Relaxed structures: ZrIr2Zn

In ZrIr2Zn, every Ir atom was replaced by Ru or Pt. Each began in the structure of ZrIr2Zn, and the atoms and the lattice relaxed within its symmetry.

ZrIr2Zn (P4/mmm), relaxed in BLYP (VASP):
{"group": "P4/mmm", "cell": {"a": 4.277, "c": 3.647}, "sites": [["Ir", "2e", 0, 0.5, 0.5], ["Zn", "1c", 0.5, 0.5, 0], ["Zr", "1a", 0, 0, 0]]}

ZrIr2Zn (P4/mmm), relaxed in BEEF-vdW (VASP):
{"group": "P4/mmm", "cell": {"a": 4.219, "c": 3.593}, "sites": [["Ir", "2e", 0, 0.5, 0.5], ["Zn", "1c", 0.5, 0.5, 0], ["Zr", "1a", 0, 0, 0]]}

ZrRu2Zn (P4/mmm), relaxed in PBEsol (our DFT code):
{"group": "P4/mmm", "cell": {"a": 4.266, "c": 3.282}, "sites": [["Ru", "2e", 0, 0.5, 0.5], ["Zn", "1c", 0.5, 0.5, 0], ["Zr", "1a", 0, 0, 0]]}

ZrRu2Zn (P4/mmm), relaxed in BLYP (VASP):
{"group": "P4/mmm", "cell": {"a": 4.409, "c": 3.357}, "sites": [["Ru", "2e", 0, 0.5, 0.5], ["Zn", "1c", 0.5, 0.5, 0], ["Zr", "1a", 0, 0, 0]]}

ZrRu2Zn (P4/mmm), relaxed in BEEF-vdW (VASP):
{"group": "P4/mmm", "cell": {"a": 4.354, "c": 3.316}, "sites": [["Ru", "2e", 0, 0.5, 0.5], ["Zn", "1c", 0.5, 0.5, 0], ["Zr", "1a", 0, 0, 0]]}

ZrRu2Zn (P4/mmm), relaxed in r2SCAN+SOC (our DFT code):
{"group": "P4/mmm", "cell": {"a": 4.307, "c": 3.281}, "sites": [["Ru", "2e", 0, 0.5, 0.5], ["Zn", "1c", 0.5, 0.5, 0], ["Zr", "1a", 0, 0, 0]]}

ZrRu2Zn (P4/mmm), relaxed in HSE06 (our DFT code):
{"group": "P4/mmm", "cell": {"a": 4.32, "c": 3.239}, "sites": [["Ru", "2e", 0, 0.5, 0.5], ["Zn", "1c", 0.5, 0.5, 0], ["Zr", "1a", 0, 0, 0]]}

ZrRu2Zn (P4/mmm), relaxed in HSE12s (our DFT code):
{"group": "P4/mmm", "cell": {"a": 4.317, "c": 3.23}, "sites": [["Ru", "2e", 0, 0.5, 0.5], ["Zn", "1c", 0.5, 0.5, 0], ["Zr", "1a", 0, 0, 0]]}

ZrPt2Zn (P4/mmm), relaxed in PBEsol (our DFT code):
{"group": "P4/mmm", "cell": {"a": 4.059, "c": 3.888}, "sites": [["Pt", "2e", 0, 0.5, 0.5], ["Zn", "1c", 0.5, 0.5, 0], ["Zr", "1a", 0, 0, 0]]}

ZrPt2Zn (P4/mmm), relaxed in BLYP (VASP):
{"group": "P4/mmm", "cell": {"a": 4.213, "c": 3.981}, "sites": [["Pt", "2e", 0, 0.5, 0.5], ["Zn", "1c", 0.5, 0.5, 0], ["Zr", "1a", 0, 0, 0]]}

ZrPt2Zn (P4/mmm), relaxed in BEEF-vdW (VASP):
{"group": "P4/mmm", "cell": {"a": 4.143, "c": 3.945}, "sites": [["Pt", "2e", 0, 0.5, 0.5], ["Zn", "1c", 0.5, 0.5, 0], ["Zr", "1a", 0, 0, 0]]}

ZrPt2Zn (P4/mmm), relaxed in r2SCAN+SOC (our DFT code):
{"group": "P4/mmm", "cell": {"a": 4.093, "c": 3.895}, "sites": [["Pt", "2e", 0, 0.5, 0.5], ["Zn", "1c", 0.5, 0.5, 0], ["Zr", "1a", 0, 0, 0]]}

ZrPt2Zn (P4/mmm), relaxed in HSE06 (our DFT code):
{"group": "P4/mmm", "cell": {"a": 4.097, "c": 3.885}, "sites": [["Pt", "2e", 0, 0.5, 0.5], ["Zn", "1c", 0.5, 0.5, 0], ["Zr", "1a", 0, 0, 0]]}

ZrPt2Zn (P4/mmm), relaxed in HSE12s (our DFT code):
{"group": "P4/mmm", "cell": {"a": 4.097, "c": 3.88}, "sites": [["Pt", "2e", 0, 0.5, 0.5], ["Zn", "1c", 0.5, 0.5, 0], ["Zr", "1a", 0, 0, 0]]}
